Relaxed structures: MgPd4Zn3

In MgPd4Zn3, every Pd atom was replaced by Co or Ni. Each began in the structure of MgPd4Zn3, and the atoms and the lattice relaxed within its symmetry.

MgPd4Zn3 (P4/mmm), relaxed in PBEsol (our DFT code):
{"group": "P4/mmm", "cell": {"a": 4.087, "c": 6.741}, "sites": [["Mg", "1a", 0, 0, 0], ["Pd", "4i", 0, 0.5, 0.2576], ["Zn", "1b", 0, 0, 0.5], ["Zn", "1c", 0.5, 0.5, 0], ["Zn", "1d", 0.5, 0.5, 0.5]]}

MgPd4Zn3 (P4/mmm), relaxed in optB86b-vdW (VASP):
{"group": "P4/mmm", "cell": {"a": 4.118, "c": 6.795}, "sites": [["Mg", "1a", 0, 0, 0], ["Pd", "4i", 0, 0.5, 0.2564], ["Zn", "1b", 0, 0, 0.5], ["Zn", "1c", 0.5, 0.5, 0], ["Zn", "1d", 0.5, 0.5, 0.5]]}

MgPd4Zn3 (P4/mmm), relaxed in HSE06 (our DFT code):
{"group": "P4/mmm", "cell": {"a": 4.153, "c": 6.725}, "sites": [["Mg", "1a", 0, 0, 0], ["Pd", "4i", 0, 0.5, 0.2557], ["Zn", "1b", 0, 0, 0.5], ["Zn", "1c", 0.5, 0.5, 0], ["Zn", "1d", 0.5, 0.5, 0.5]]}

MgCo4Zn3 (P4/mmm), spin-polarized, relaxed in PBEsol (our DFT code):
{"group": "P4/mmm", "cell": {"a": 3.626, "c": 7.312}, "sites": [["Co", "4i", 0, 0.5, 0.2582], ["Mg", "1a", 0, 0, 0], ["Zn", "1b", 0, 0, 0.5], ["Zn", "1c", 0.5, 0.5, 0], ["Zn", "1d", 0.5, 0.5, 0.5]]}

MgCo4Zn3 (P4/mmm), spin-polarized, relaxed in optB86b-vdW (VASP):
{"group": "P4/mmm", "cell": {"a": 3.654, "c": 7.353}, "sites": [["Co", "4i", 0, 0.5, 0.2576], ["Mg", "1a", 0, 0, 0], ["Zn", "1b", 0, 0, 0.5], ["Zn", "1c", 0.5, 0.5, 0], ["Zn", "1d", 0.5, 0.5, 0.5]]}

MgCo4Zn3 (P4/mmm), spin-polarized, relaxed in HSE06 (our DFT code):
{"group": "P4/mmm", "cell": {"a": 3.648, "c": 8.08}, "sites": [["Co", "4i", 0, 0.5, 0.2556], ["Mg", "1a", 0, 0, 0], ["Zn", "1b", 0, 0, 0.5], ["Zn", "1c", 0.5, 0.5, 0], ["Zn", "1d", 0.5, 0.5, 0.5]]}

MgNi4Zn3 (P4/mmm), relaxed in PBEsol (our DFT code):
{"group": "P4/mmm", "cell": {"a": 3.833, "c": 6.477}, "sites": [["Mg", "1a", 0, 0, 0], ["Ni", "4i", 0, 0.5, 0.2605], ["Zn", "1b", 0, 0, 0.5], ["Zn", "1c", 0.5, 0.5, 0], ["Zn", "1d", 0.5, 0.5, 0.5]]}

MgNi4Zn3 (P4/mmm), relaxed in optB86b-vdW (VASP):
{"group": "P4/mmm", "cell": {"a": 3.864, "c": 6.531}, "sites": [["Mg", "1a", 0, 0, 0], ["Ni", "4i", 0, 0.5, 0.2593], ["Zn", "1b", 0, 0, 0.5], ["Zn", "1c", 0.5, 0.5, 0], ["Zn", "1d", 0.5, 0.5, 0.5]]}

MgNi4Zn3 (P4/mmm), relaxed in HSE06 (our DFT code):
{"group": "P4/mmm", "cell": {"a": 3.925, "c": 6.333}, "sites": [["Mg", "1a", 0, 0, 0], ["Ni", "4i", 0, 0.5, 0.2583], ["Zn", "1b", 0, 0, 0.5], ["Zn", "1c", 0.5, 0.5, 0], ["Zn", "1d", 0.5, 0.5, 0.5]]}

MgNi4Zn3 (P4/mmm), held on the lattice of MgPd4Zn3, relaxed in r2SCAN (our DFT code):
{"group": "P4/mmm", "cell": {"a": 4.119, "c": 6.736}, "sites": [["Mg", "1a", 0, 0, 0], ["Ni", "4i", 0, 0.5, 0.2696], ["Zn", "1b", 0, 0, 0.5], ["Zn", "1c", 0.5, 0.5, 0], ["Zn", "1d", 0.5, 0.5, 0.5]]}

MgNi4Zn3 (P4/mmm), held on the lattice of MgPd4Zn3, relaxed in PBEsol (our DFT code):
{"group": "P4/mmm", "cell": {"a": 4.087, "c": 6.741}, "sites": [["Mg", "1a", 0, 0, 0], ["Ni", "4i", 0, 0.5, 0.2695], ["Zn", "1b", 0, 0, 0.5], ["Zn", "1c", 0.5, 0.5, 0], ["Zn", "1d", 0.5, 0.5, 0.5]]}

MgNi4Zn3 (P4/mmm), held on the lattice of MgPd4Zn3, relaxed in optB86b-vdW (VASP):
{"group": "P4/mmm", "cell": {"a": 4.119, "c": 6.795}, "sites": [["Mg", "1a", 0, 0, 0], ["Ni", "4i", 0, 0.5, 0.2668], ["Zn", "1b", 0, 0, 0.5], ["Zn", "1c", 0.5, 0.5, 0], ["Zn", "1d", 0.5, 0.5, 0.5]]}

MgNi4Zn3 (P4/mmm), held on the lattice of MgPd4Zn3, relaxed in HSE06 (our DFT code):
{"group": "P4/mmm", "cell": {"a": 4.153, "c": 6.725}, "sites": [["Mg", "1a", 0, 0, 0], ["Ni", "4i", 0, 0.5, 0.2651], ["Zn", "1b", 0, 0, 0.5], ["Zn", "1c", 0.5, 0.5, 0], ["Zn", "1d", 0.5, 0.5, 0.5]]}
